Relaxed structures: Ca3SiO

Biaxial strain was applied to Ca3SiO in the (001) plane. Positive strain is tensile. Indices refer to the conventional cell of the ordered crystal (Imma). The atoms and the rest of the lattice relaxed, so that the only stress is the imposed one.

Ca3SiO (Imma), relaxed in PBE (VASP):
{"group": "Imma", "cell": {"a": 6.674, "b": 9.442, "c": 6.706}, "sites": [["Ca", "4e", 0, 0.25, 0.455], ["Ca", "8g", 0.25, 0.0231, 0.75], ["O", "4b", 0, 0, 0.5], ["Si", "4e", 0, 0.25, 0.9985]]}

Ca3SiO (Imma), -2% biaxial strain in the (001) plane, relaxed in PBE (VASP):
{"group": "Imma", "cell": {"a": 6.54, "b": 9.253, "c": 6.778}, "sites": [["Ca", "4e", 0, 0.25, 0.4518], ["Ca", "8g", 0.25, 0.0239, 0.75], ["O", "4b", 0, 0, 0.5], ["Si", "4e", 0, 0.25, 0.0028]]}

Ca3SiO (Imma), -1% biaxial strain in the (001) plane, relaxed in PBE (VASP):
{"group": "Imma", "cell": {"a": 6.607, "b": 9.348, "c": 6.741}, "sites": [["Ca", "4e", 0, 0.25, 0.4537], ["Ca", "8g", 0.25, 0.0233, 0.75], ["O", "4b", 0, 0, 0.5], ["Si", "4e", 0, 0.25, 0.0006]]}

Ca3SiO (Imma), +1% biaxial strain in the (001) plane, relaxed in PBE (VASP):
{"group": "Imma", "cell": {"a": 6.74, "b": 9.537, "c": 6.674}, "sites": [["Ca", "4e", 0, 0.25, 0.4554], ["Ca", "8g", 0.25, 0.0233, 0.75], ["O", "4b", 0, 0, 0.5], ["Si", "4e", 0, 0.25, 0.9962]]}

Ca3SiO (Imma), +2% biaxial strain in the (001) plane, relaxed in PBE (VASP):
{"group": "Imma", "cell": {"a": 6.807, "b": 9.631, "c": 6.643}, "sites": [["Ca", "4e", 0, 0.25, 0.455], ["Ca", "8g", 0.25, 0.024, 0.75], ["O", "4b", 0, 0, 0.5], ["Si", "4e", 0, 0.25, 0.9939]]}

Ca3SiO (Imma), +2% biaxial strain in the (001) plane, other dimensions held, relaxed in PBE (VASP):
{"group": "Imma", "cell": {"a": 6.807, "b": 9.631, "c": 6.706}, "sites": [["Ca", "4e", 0, 0.25, 0.4534], ["Ca", "8g", 0.25, 0.0246, 0.75], ["O", "4b", 0, 0, 0.5], ["Si", "4e", 0, 0.25, 0.995]]}
